Relaxed structures: TiNiGe2

The outermost plane of Ni on both faces of a (110) film of TiNiGe2 was replaced by Co, Ir or Pt. The film has 24 atoms in its cell. They relaxed, at the in-plane lattice that an earlier step gave it.

A (110) film of TiNiGe2, about 10 Å thick (on the ordered crystal's own axes), relaxed in PBE:
24
Lattice="5.2014 0 0 0 7.0855 0 0 0 22.0984" pbc="T T F"
Ge 2.201 2.66 7.038
Ni 4.729 2.672 7.11
Ge 3.635 4.904 7.089
Ge 0.712 0.595 7.597
Ti 3.329 0.303 7.897
Ti 0.96 4.946 7.885
Ge 4.441 3.029 9.39
Ni 1.793 2.121 9.454
Ni 3.71 5.413 9.495
Ti 0.691 6.776 10.192
Ge 1.747 4.39 10.283
Ge 3.259 0.518 10.514
Ge 0.658 2.103 11.584
Ge 4.348 5.318 11.816
Ti 3.292 2.931 11.906
Ni 4.394 0.5 12.645
Ni 1.109 4.294 12.604
Ge 1.841 6.678 12.709
Ti 0.729 2.318 14.201
Ti 3.561 4.761 14.213
Ge 3.313 2.027 14.501
Ge 1.034 4.804 15.009
Ni 2.128 7.035 14.989
Ge 4.802 7.047 15.06

A (110) film of TiNiGe2, about 10 Å thick (on the ordered crystal's own axes), with Co for the outermost Ni, relaxed in PBE:
24
Lattice="5.2014 0 0 0 7.0855 0 0 0 21.0221" pbc="T T F"
Ge 2.272 2.621 6.496
Ge 3.671 4.824 6.57
Co 4.821 2.62 6.709
Ge 0.775 0.507 6.991
Ti 3.397 0.263 7.349
Ti 0.987 4.916 7.339
Ni 1.629 2.097 8.872
Ge 4.374 2.992 8.897
Ni 3.672 5.393 8.965
Ge 1.707 4.361 9.746
Ti 0.674 6.758 9.663
Ge 3.229 0.553 9.936
Ge 0.628 2.068 11.087
Ge 4.308 5.346 11.277
Ti 3.274 2.949 11.359
Ni 1.071 4.314 12.057
Ge 1.773 6.715 12.125
Ni 4.23 0.525 12.15
Ti 0.796 2.358 13.673
Ti 3.588 4.791 13.683
Ge 3.376 2.115 14.031
Co 2.221 0.002 14.313
Ge 4.872 0.001 14.527
Ge 1.07 4.883 14.452

A (110) film of TiNiGe2, about 10 Å thick (on the ordered crystal's own axes), with Ir for the outermost Ni, relaxed in PBE:
24
Lattice="5.2014 0 0 0 7.0855 0 0 0 21.0221" pbc="T T F"
Ge 2.17 2.632 6.428
Ir 4.721 2.59 6.555
Ge 3.567 4.881 6.559
Ge 0.808 0.465 7.01
Ti 3.411 0.281 7.344
Ti 0.913 4.927 7.341
Ni 1.687 2.063 8.877
Ge 4.472 3.071 8.912
Ni 3.695 5.419 8.977
Ge 1.743 4.339 9.71
Ti 0.724 6.751 9.694
Ge 3.297 0.572 9.931
Ge 0.696 2.05 11.091
Ti 3.325 2.956 11.328
Ge 4.344 5.369 11.312
Ni 1.094 4.288 12.045
Ni 4.288 0.559 12.145
Ge 1.871 6.636 12.11
Ti 0.811 2.341 13.678
Ti 3.514 4.78 13.681
Ge 3.409 2.157 14.012
Ir 2.12 0.031 14.467
Ge 0.967 4.826 14.464
Ge 4.771 7.075 14.594

A (110) film of TiNiGe2, about 10 Å thick (on the ordered crystal's own axes), with Pt for the outermost Ni, relaxed in PBE:
24
Lattice="5.2014 0 0 0 7.0855 0 0 0 21.0221" pbc="T T F"
Pt 4.663 2.639 6.437
Ge 2.119 2.678 6.505
Ge 3.579 4.95 6.516
Ge 0.74 0.528 7.03
Ti 3.328 0.294 7.323
Ti 0.94 4.966 7.37
Ni 1.764 2.11 8.916
Ge 4.549 3.119 8.905
Ni 3.694 5.44 8.942
Ti 0.729 6.778 9.658
Ge 1.778 4.376 9.759
Ge 3.326 0.58 9.92
Ge 0.725 2.041 11.103
Ge 4.379 5.332 11.263
Ti 3.329 2.929 11.364
Ni 4.365 0.512 12.106
Ni 1.093 4.267 12.08
Ge 1.948 6.588 12.118
Ti 0.727 2.328 13.7
Ti 3.54 4.741 13.652
Ge 3.341 2.094 13.992
Ge 0.979 4.757 14.506
Ge 4.72 7.029 14.517
Pt 2.063 7.068 14.585
